Relaxed structures: TaNO

The amount of Te in TaNO was varied, by putting it in place of one Ta atom in cells of 48, 24 and 12 atoms. In each cell the atoms and the lattice relaxed.

TaNO (P21/c), relaxed in r2SCAN:
{"group": "P2_1/c", "cell": {"a": 4.971, "b": 5.035, "c": 5.186, "beta": 99.63}, "sites": [["N", "4e", 0.0557, 0.744, 0.5211], ["O", "4e", 0.4378, 0.174, 0.6532], ["Ta", "4e", 0.207, 0.0453, 0.2839]]}

Te substituting for Ta in TaNO (P21/c), 6.25% Te, relaxed in r2SCAN:
48
Lattice="4.1239 5.0441 5.1286 -4.1258 5.0451 -5.128 -5.8505 -5.0432 5.1255" pbc="T T T"
Te -3.308 5.22 -3.625
N -4.317 3.74 -2.452
O -2.476 5.937 -1.756
Ta -3.764 2.291 -1.098
O -2.053 3.411 -0.779
N -0.271 1.25 -0.152
N -5.238 1.227 -0.111
N -0.254 6.279 -0.105
N -4.734 3.812 0.11
O -7.908 1.683 0.755
O -2.941 1.651 0.787
O -2.954 6.684 0.782
Ta -6.207 2.746 1.105
Ta -1.219 2.767 1.102
Ta -1.248 7.775 1.105
Ta -4.195 0.227 1.455
Ta -4.209 5.258 1.457
Ta 0.788 5.278 1.455
O -7.414 -0.881 1.809
O -2.485 -0.874 1.778
O -2.489 4.164 1.783
N -5.666 1.291 2.456
N -0.697 1.304 2.476
N -0.697 6.337 2.457
N -5.152 -1.298 2.667
N -5.168 3.754 2.672
N -0.176 3.762 2.665
O -3.372 5.915 3.341
O 1.612 5.93 3.342
O -3.372 0.877 3.354
Ta -6.61 -0.227 3.683
Ta -1.669 -0.227 3.685
Ta -1.653 4.82 3.669
Ta -4.633 -2.759 4.013
Ta -4.629 2.302 4.016
Ta 0.349 2.308 4.024
O -2.913 -1.649 4.341
O 2.057 3.407 4.338
O -2.922 3.41 4.35
N -1.129 1.231 5.014
N -5.59 -1.223 5.235
N -5.637 3.791 5.217
N -0.607 3.815 5.23
O -3.802 1.657 5.913
Ta -2.062 2.728 6.223
O -3.343 -0.864 6.892
N -1.551 1.285 7.566
Ta -2.528 -0.219 8.781

Te substituting for Ta in TaNO (P21/c), 6.25% Te, relaxed in PBEsol:
48
Lattice="4.1016 5.0348 5.1061 -4.102 5.0333 -5.1044 -5.8415 -5.033 5.1203" pbc="T T T"
Te -3.298 5.214 -3.612
N -4.293 3.726 -2.442
O -2.462 5.923 -1.734
Ta -3.755 2.28 -1.085
O -2.04 3.397 -0.776
N -5.235 1.224 -0.093
N -0.28 1.244 -0.143
N -0.267 6.267 -0.095
N -4.702 3.802 0.112
O -7.881 1.687 0.763
O -2.934 1.653 0.794
O -2.95 6.674 0.791
Ta -6.18 2.743 1.11
Ta -1.213 2.769 1.1
Ta -1.243 7.761 1.103
Ta -4.189 0.231 1.461
Ta -4.206 5.251 1.465
Ta 0.778 5.272 1.452
O -7.38 -0.876 1.817
O -2.479 -0.866 1.774
O -2.482 4.16 1.78
N -5.666 1.288 2.468
N -0.717 1.302 2.479
N -0.713 6.322 2.46
N -0.164 3.753 2.649
N -5.122 -1.294 2.659
N -5.14 3.745 2.667
O -3.369 5.897 3.338
O 1.6 5.913 3.332
O -3.37 0.871 3.353
Ta -6.589 -0.23 3.682
Ta -1.665 -0.232 3.676
Ta -1.647 4.805 3.659
Ta -4.629 -2.756 4.01
Ta -4.625 2.291 4.016
Ta 0.336 2.297 4.016
O -2.91 -1.65 4.33
O -2.918 3.4 4.341
O 2.043 3.397 4.32
N -1.15 1.228 5.008
N -5.566 -1.222 5.221
N -5.619 3.781 5.204
N -0.599 3.808 5.208
O -3.802 1.658 5.904
Ta -2.059 2.729 6.205
O -3.341 -0.857 6.873
N -1.577 1.285 7.556
Ta -2.532 -0.224 8.755

Te substituting for Ta in TaNO (P21/c), 6.25% Te, relaxed in HSE06:
48
Lattice="4.115 5.0336 5.1063 -4.1169 5.0351 -5.1063 -5.8481 -5.0333 5.112" pbc="T T T"
Te -3.305 5.21 -3.609
N -4.311 3.736 -2.444
O -2.474 5.921 -1.752
Ta -3.76 2.288 -1.087
O -2.049 3.401 -0.773
N -5.227 1.224 -0.104
N -0.262 1.244 -0.143
N -0.248 6.267 -0.102
N -4.734 3.804 0.111
O -2.938 1.648 0.785
O -7.901 1.671 0.759
O -2.951 6.673 0.779
Ta -6.202 2.74 1.101
Ta -1.219 2.761 1.095
Ta -1.246 7.761 1.097
Ta -4.192 0.226 1.457
Ta -4.206 5.249 1.46
Ta 0.785 5.267 1.453
O -7.414 -0.876 1.808
O -2.482 -0.871 1.777
O -2.487 4.158 1.78
N -5.657 1.288 2.453
N -0.69 1.3 2.468
N -0.693 6.327 2.451
N -5.156 -1.296 2.658
N -5.17 3.744 2.664
N -0.182 3.754 2.653
O -3.373 0.873 3.343
O -3.372 5.901 3.328
O 1.607 5.916 3.327
Ta -6.609 -0.225 3.67
Ta -1.669 -0.227 3.669
Ta -1.655 4.81 3.652
Ta -4.632 -2.752 4.007
Ta -4.626 2.297 4.009
Ta 0.347 2.302 4.013
O -2.915 -1.647 4.331
O -2.921 3.401 4.337
O 2.055 3.397 4.323
N -1.126 1.227 4.999
N -5.593 -1.22 5.218
N -5.632 3.79 5.204
N -0.616 3.807 5.209
O -3.803 1.655 5.892
Ta -2.067 2.724 6.197
O -3.345 -0.863 6.873
N -1.552 1.284 7.544
Ta -2.531 -0.217 8.748

Te substituting for Ta in TaNO (P21/c), 12.5% Te, relaxed in r2SCAN:
24
Lattice="-4.1452 0.0081 -5.1492 4.9976 5.0504 0.0055 5.0105 -5.0631 0.0111" pbc="T T T"
N 1.072 3.801 -5.05
N 1.109 -1.225 -5.034
O 2.926 -3.367 -4.376
O 2.907 1.658 -4.346
Ta -0.332 -2.312 -4.043
Ta -0.392 2.74 -4.041
Ta 1.656 0.227 -3.685
Te 6.68 0.156 -3.614
O 3.377 -0.865 -3.352
O -1.566 -0.871 -3.35
N 0.179 1.293 -2.695
N 5.174 1.292 -2.648
N 0.699 -1.307 -2.467
N 5.659 -1.311 -2.446
O 2.474 0.872 -1.778
O 7.521 0.884 -1.757
Ta -0.778 -0.218 -1.468
Ta 4.188 -0.23 -1.439
Ta 6.233 -2.767 -1.104
Ta 6.22 2.301 -1.089
O 2.928 -1.642 -0.76
O 2.932 3.418 -0.802
N 4.744 -3.81 -0.138
N 4.741 1.227 -0.109

Te substituting for Ta in TaNO (P21/c), 12.5% Te, relaxed in PBEsol:
24
Lattice="-4.124 0.0047 -5.1267 4.9856 5.0449 -0.0021 4.9933 -5.0525 0.001" pbc="T T T"
N 1.128 -1.224 -5.03
N 1.088 3.791 -5.045
O 2.919 -3.344 -4.37
O 2.904 1.661 -4.331
Ta -0.319 -2.302 -4.031
Ta -0.38 2.737 -4.031
Ta 1.651 0.23 -3.674
Te 6.656 0.165 -3.621
O 3.375 -0.854 -3.353
O -1.54 -0.867 -3.342
N 0.169 1.291 -2.68
N 5.149 1.292 -2.638
N 0.721 -1.308 -2.468
N 5.648 -1.31 -2.456
O 2.465 0.864 -1.773
O 7.507 0.884 -1.752
Ta -0.766 -0.225 -1.468
Ta 4.181 -0.233 -1.443
Ta 6.212 -2.761 -1.112
Ta 6.203 2.292 -1.09
O 2.924 -1.645 -0.763
O 2.93 3.408 -0.812
N 4.721 -3.805 -0.14
N 4.713 1.227 -0.109

Te substituting for Ta in TaNO (P21/c), 12.5% Te, relaxed in HSE06:
24
Lattice="-4.1352 0.0102 -5.1269 4.989 5.035 0.0006 5.0059 -5.0516 0.0071" pbc="T T T"
N 1.108 -1.221 -5.019
N 1.073 3.797 -5.032
O 2.929 -3.373 -4.362
O 2.908 1.652 -4.337
Ta -0.33 -2.304 -4.032
Ta -0.387 2.737 -4.029
Ta 1.656 0.228 -3.669
Te 6.673 0.157 -3.603
O -1.569 -0.869 -3.332
O 3.375 -0.867 -3.339
N 0.186 1.29 -2.683
N 5.18 1.284 -2.647
N 0.694 -1.303 -2.46
N 5.654 -1.306 -2.445
O 2.474 0.87 -1.779
O 7.511 0.878 -1.766
Ta -0.776 -0.217 -1.465
Ta 4.184 -0.232 -1.443
Ta 6.226 -2.762 -1.101
Ta 6.212 2.293 -1.088
O 2.925 -1.639 -0.757
O 2.925 3.409 -0.794
N 4.746 -3.803 -0.136
N 4.739 1.222 -0.111

Te substituting for Ta in TaNO (P21/c), 25% Te, relaxed in r2SCAN:
12
Lattice="5.0465 -0.0179 0.0148 -0.0181 5.0728 -0.0073 -0.8596 -0.0042 5.1679" pbc="T T T"
N 0.199 3.814 0.077
O 2.075 1.678 0.755
Ta 3.812 2.712 1.092
Te 0.853 0.154 1.542
O 2.577 4.187 1.823
N 4.361 1.292 2.504
N -0.209 3.758 2.681
O 1.661 0.883 3.384
Ta 3.363 4.836 3.716
Ta 0.354 2.307 4.063
O 2.062 3.441 4.396
N 3.905 1.242 5.02

Te substituting for Ta in TaNO (P21/c), 25% Te, relaxed in PBEsol:
12
Lattice="5.0348 -0.0124 0.007 -0.0126 5.0665 -0.0042 -0.8655 -0.0021 5.1589" pbc="T T T"
N 0.207 3.808 0.073
O 2.071 1.691 0.749
Ta 3.805 2.72 1.086
Te 0.834 0.162 1.526
O 2.586 4.19 1.817
N 4.335 1.296 2.501
N -0.206 3.747 2.676
O 1.657 0.888 3.387
Ta 3.356 4.83 3.703
Ta 0.352 2.299 4.057
O 2.055 3.437 4.385
N 3.887 1.245 5.01
